Computed properties of GaPt7 (Fm-3m)

This crystal was modelled from LiPt7 (Fm-3m) by replacing Li by Ga.

Method
Structure relaxed by PBEsol in the program Quantum ESPRESSO. Relaxed separately: the machine-learned potential MACE-MPA-0.

Computing times, on virtual CPUs of a shared server
Method | k-points | One run
PBEsol (Quantum ESPRESSO) | 8×8×8 | 88 s on 4 CPUs
r2SCAN (GPAW) | 8×8×8 | not given
MACE-MPA-0 | n/a | under 1 s on 1 CPU
One run is the wall time to compute the 8-atom cell from scratch, at fixed geometry with those k-points, plus any analysis of its bands, orbitals and charges, which differs between methods.

The density of states is a broadened average over interpolated bands, and can be 20% or more from the value at the Fermi level itself.

Structure
The crystal is cubic (Fm-3m). Its primitive cell in POSCAR format:
GaPt7
1.0
0 3.9033 3.9033
3.9033 0 3.9033
3.9033 3.9033 0
Ga Pt
1 7
Direct
0.5 0.5 0.5
0 0 0
0 0.5 0
0.5 0 0
0 0.5 0.5
0.5 0 0.5
0 0 0.5
0.5 0.5 0

Properties
Property | PBEsol | MACE-MPA-0
Formation energy (eV/atom) | −0.225 | −0.239
Volume per atom (Å³) | 14.87 | 15.46
Bulk modulus (GPa) | n/a | 237
Density of states at E_F (states/eV per atom) | 1.13 | n/a
Shear modulus (GPa) | n/a | 61
Debye temperature from elasticity (K) | n/a | 240

It has no band gap in PBEsol, and the states at the Fermi level are mainly Pt d. The tight-binding model GFN1-xTB disagrees on the shear modulus, giving 7 GPa.

Stability
At 0 K, MACE-MPA-0 finds no imaginary vibration in a supercell of 64 atoms.